Relaxed structures: Cs2SnCl6

In Cs2SnCl6, one Cs atom in 8 was replaced by Rb, Sr or Ba. All runs used one cell of 36 atoms, in which the atoms and the lattice relaxed.

Rb substituting for Cs in Cs2SnCl6 (Fm-3m), 1 in 8, relaxed in PBE (VASP):
{"group": "P-43m", "cell": {"a": 10.698}, "sites": [["Cl", "12i", 0.0169, 0.2478, 0.7522], ["Cl", "12i", 0.2488, 0.2488, 0.5199], ["Cs", "1b", 0.5, 0.5, 0.5], ["Cs", "3c", 0, 0.5, 0.5], ["Cs", "3d", 0, 0, 0.5], ["Rb", "1a", 0, 0, 0], ["Sn", "4e", 0.2483, 0.2483, 0.7517]]}

Sr substituting for Cs in Cs2SnCl6 (Fm-3m), 1 in 8, relaxed in PBE (VASP):
{"group": "Cmm2", "cell": {"a": 14.904, "b": 14.941, "c": 10.993}, "sites": [["Cl", "4d", 0.2023, 0, 0.7639], ["Cl", "4d", 0.2452, 0.5, 0.2238], ["Cl", "4e", 0, 0.2114, 0.7271], ["Cl", "4e", 0, 0.2618, 0.2753], ["Cl", "8f", 0.1144, 0.1172, 0.006], ["Cl", "8f", 0.1148, 0.3613, 0.5219], ["Cl", "8f", 0.1204, 0.1299, 0.4808], ["Cl", "8f", 0.1416, 0.3802, 0.9748], ["Cs", "2a", 0, 0, 0.2614], ["Cs", "2b", 0, 0.5, 0.2539], ["Cs", "2b", 0, 0.5, 0.7522], ["Cs", "4c", 0.25, 0.25, 0.2458], ["Cs", "4c", 0.25, 0.25, 0.743], ["Sn", "4d", 0.2411, 0, 0.9944], ["Sn", "4e", 0, 0.2414, 0.5009], ["Sr", "2a", 0, 0, 0.8388]]}

Ba substituting for Cs in Cs2SnCl6 (Fm-3m), 1 in 8, relaxed in PBE (VASP):
{"group": "P-43m", "cell": {"a": 10.608}, "sites": [["Ba", "1a", 0, 0, 0], ["Cl", "12i", 0.0046, 0.2352, 0.7648], ["Cl", "12i", 0.2421, 0.2421, 0.5218], ["Cs", "1b", 0.5, 0.5, 0.5], ["Cs", "3c", 0, 0.5, 0.5], ["Cs", "3d", 0, 0, 0.5], ["Sn", "4e", 0.2422, 0.2422, 0.7578]]}
